Relaxed structures: Fe2TiO4

In Fe2TiO4, every Fe atom was replaced by Ni or Cu. Each began in the structure of Fe2TiO4, and the atoms and the lattice relaxed within its symmetry.

Fe2TiO4 (Fd-3m), spin-polarized, relaxed in r2SCAN (VASP):
{"group": "Fd-3m", "origin": 2, "cell": {"a": 8.453}, "sites": [["Fe", "16c", 0, 0, 0], ["O", "32e", 0.0009, 0.0009, 0.2491], ["Ti", "8b", 0.125, 0.125, 0.625]]}

Ni2TiO4 (Fd-3m), spin-polarized, relaxed in r2SCAN (VASP):
{"group": "Fd-3m", "origin": 2, "cell": {"a": 8.324}, "sites": [["Ni", "16c", 0, 0, 0], ["O", "32e", 0.0029, 0.0029, 0.2471], ["Ti", "8b", 0.125, 0.125, 0.625]]}

Cu2TiO4 (Fd-3m), spin-polarized, unstable to distortion according to a learned potential, relaxed in PBEsol (VASP):
{"group": "Fd-3m", "origin": 2, "cell": {"a": 8.346}, "sites": [["Cu", "16c", 0, 0, 0], ["O", "32e", 0.0026, 0.0026, 0.2474], ["Ti", "8b", 0.125, 0.125, 0.625]]}

Cu2TiO4 (Fd-3m), held on the lattice of Fe2TiO4, spin-polarized, relaxed in r2SCAN (VASP):
{"group": "Fd-3m", "origin": 2, "cell": {"a": 8.455}, "sites": [["Cu", "16c", 0, 0, 0], ["O", "32e", 0.002, 0.002, 0.248], ["Ti", "8b", 0.125, 0.125, 0.625]]}

Cu2TiO4 (Fd-3m), held on the lattice of Fe2TiO4, spin-polarized, relaxed in PBEsol (VASP):
{"group": "Fd-3m", "origin": 2, "cell": {"a": 8.402}, "sites": [["Cu", "16c", 0, 0, 0], ["O", "32e", 0.0023, 0.0023, 0.2477], ["Ti", "8b", 0.125, 0.125, 0.625]]}
